Relaxed structures: HfMoN2

Biaxial strain was applied to HfMoN2 in the (11-20) plane. Positive strain is tensile. The atoms and the rest of the lattice relaxed, so that the only stress is the imposed one.

HfMoN2 (P-3m1), -2% biaxial strain in the (11-20) plane, relaxed in PBE (VASP):
{"group": "C2/m", "cell": {"a": 5.027, "b": 3.007, "c": 5.679, "beta": 90.0}, "sites": [["Hf", "2c", 0, 0, 0.5], ["Mo", "2a", 0, 0, 0], ["N", "4i", 0.1618, 0.5, 0.2451]]}

HfMoN2 (P-3m1), -1% biaxial strain in the (11-20) plane, relaxed in PBE (VASP):
{"group": "C2/m", "cell": {"a": 5.078, "b": 2.983, "c": 5.737, "beta": 90.0}, "sites": [["Hf", "2c", 0, 0, 0.5], ["Mo", "2a", 0, 0, 0], ["N", "4i", 0.1644, 0.5, 0.2448]]}

HfMoN2 (P-3m1), +1% biaxial strain in the (11-20) plane, relaxed in PBE (VASP):
{"group": "C2/m", "cell": {"a": 5.181, "b": 2.942, "c": 5.853, "beta": 90.0}, "sites": [["Hf", "2c", 0, 0, 0.5], ["Mo", "2a", 0, 0, 0], ["N", "4i", 0.1687, 0.5, 0.2442]]}

HfMoN2 (P-3m1), +2% biaxial strain in the (11-20) plane, relaxed in PBE (VASP):
{"group": "C2/m", "cell": {"a": 5.232, "b": 2.923, "c": 5.911, "beta": 90.0}, "sites": [["Hf", "2c", 0, 0, 0.5], ["Mo", "2a", 0, 0, 0], ["N", "4i", 0.1706, 0.5, 0.2438]]}

HfMoN2 (P-3m1), +2% biaxial strain in the (11-20) plane, other dimensions held, relaxed in PBE (VASP):
{"group": "C2/m", "cell": {"a": 5.232, "b": 2.962, "c": 5.911, "beta": 90.0}, "sites": [["Hf", "2c", 0, 0, 0.5], ["Mo", "2a", 0, 0, 0], ["N", "4i", 0.1689, 0.5, 0.2444]]}
